Relaxed structures: AgCu3

The outermost plane of Ag on both faces of a (110) film of AgCu3 was replaced by Rh, In or Pt. The film has 16 atoms in its cell. They relaxed, at the in-plane lattice that an earlier step gave it.

A (110) film of AgCu3, about 8 Å thick ({100} on the underlying cubic axes), relaxed in PBEsol:
16
Lattice="7.1073 0 0 0 3.783 0 0 0 18.714" pbc="T T F"
Ag 3.554 1.892 6.343
Cu 1.584 0 6.645
Cu 5.524 0 6.645
Cu 0 1.892 6.693
Ag 3.554 0 8.353
Cu 1.692 1.892 8.41
Cu 5.416 1.892 8.41
Cu 0 0 8.48
Cu 0 1.892 10.234
Cu 1.692 0 10.304
Cu 5.416 0 10.304
Ag 3.554 1.892 10.361
Cu 0 0 12.021
Cu 1.584 1.892 12.069
Cu 5.524 1.892 12.069
Ag 3.554 0 12.371

A (110) film of AgCu3, about 8 Å thick ({100} on the underlying cubic axes), with Rh for the outermost Ag, relaxed in PBEsol:
16
Lattice="7.1073 0 0 0 3.783 0 0 0 19.0113" pbc="T T F"
Rh 3.554 1.892 6.688
Cu 1.697 0 6.778
Cu 5.41 0 6.778
Cu 0 1.892 6.799
Cu 1.684 1.892 8.528
Cu 5.423 1.892 8.528
Cu 0 0 8.585
Ag 3.554 0 8.565
Cu 0 1.892 10.426
Ag 3.554 1.892 10.446
Cu 1.684 0 10.483
Cu 5.423 0 10.483
Cu 0 0 12.212
Cu 1.697 1.892 12.233
Cu 5.41 1.892 12.233
Rh 3.554 0 12.324

A (110) film of AgCu3, about 8 Å thick ({100} on the underlying cubic axes), with In for the outermost Ag, relaxed in PBEsol:
16
Lattice="7.1073 0 0 0 3.783 0 0 0 19.0113" pbc="T T F"
In 3.554 1.892 6.328
Cu 1.58 0 6.751
Cu 5.528 0 6.751
Cu 0 1.892 6.79
Ag 3.554 0 8.519
Cu 0 0 8.597
Cu 1.656 1.892 8.57
Cu 5.452 1.892 8.57
Cu 1.656 0 10.441
Cu 5.452 0 10.441
Cu 0 1.892 10.415
Ag 3.554 1.892 10.492
Cu 0 0 12.222
Cu 1.58 1.892 12.26
Cu 5.528 1.892 12.26
In 3.554 0 12.683

A (110) film of AgCu3, about 8 Å thick ({100} on the underlying cubic axes), with Pt for the outermost Ag, relaxed in PBEsol:
16
Lattice="7.1073 0 0 0 3.783 0 0 0 19.0113" pbc="T T F"
Cu 1.695 0 6.747
Cu 5.412 0 6.747
Pt 3.554 1.892 6.667
Cu 0 1.892 6.791
Cu 1.671 1.892 8.531
Cu 5.437 1.892 8.531
Cu 0 0 8.577
Ag 3.554 0 8.564
Cu 0 1.892 10.434
Ag 3.554 1.892 10.447
Cu 1.671 0 10.48
Cu 5.437 0 10.48
Cu 0 0 12.22
Pt 3.554 0 12.344
Cu 1.695 1.892 12.264
Cu 5.412 1.892 12.264
